Computed properties of ZrNiGe2 (Pmn21)

The starting structure is that of NiSi (Pnma), with half of the Ni replaced by Zr and Si replaced by Ge in one ordered arrangement.

PBE: plane-wave DFT (GPAW), gave the structure
PET-OMat-S: machine-learned potential, relaxed for itself

Computing times, on virtual CPUs of a shared server
Method | k-points | One run
PBE (GPAW) | 9×6×6 | 2.6 min on 6 CPUs
PET-OMat-S | n/a | under 1 s on 1 CPU
One run is the wall time to compute the 8-atom cell from scratch, at fixed geometry with those k-points, plus any analysis of its bands, orbitals and charges, which differs between methods.

The density of states is a broadened average over interpolated bands, and can be 20% or more from the value at the Fermi level itself. The properties listed below are for a state with no moment on Ni.

Property | PBE | PET-OMat-S
Formation energy (eV/atom) | −0.457 | −0.448
Volume per atom (Å³) | 16.50 | 16.57
Bulk modulus (GPa) | n/a | 102
Density of states at E_F (states/eV per atom) | 0.44 | n/a

It has no band gap in PBE, and the states at the Fermi level are mainly Ni d and Zr d.

At 0 K, PET-OMat-S finds no imaginary vibration in a supercell of 64 atoms.

The crystal is orthorhombic (Pmn21). Its primitive cell in extended XYZ format, in Å:
8
Lattice="3.944 0 0 0 6.0796 0 0 0 5.5045" pbc="T T T"
Ni 1.972 0.858 1.746
Ni 0 5.222 4.499
Ge 0 5.543 2.023
Ge 1.972 4.096 3.634
Ge 0 1.984 0.882
Ge 1.972 0.537 4.775
Zr 0 2.177 3.606
Zr 1.972 3.903 0.854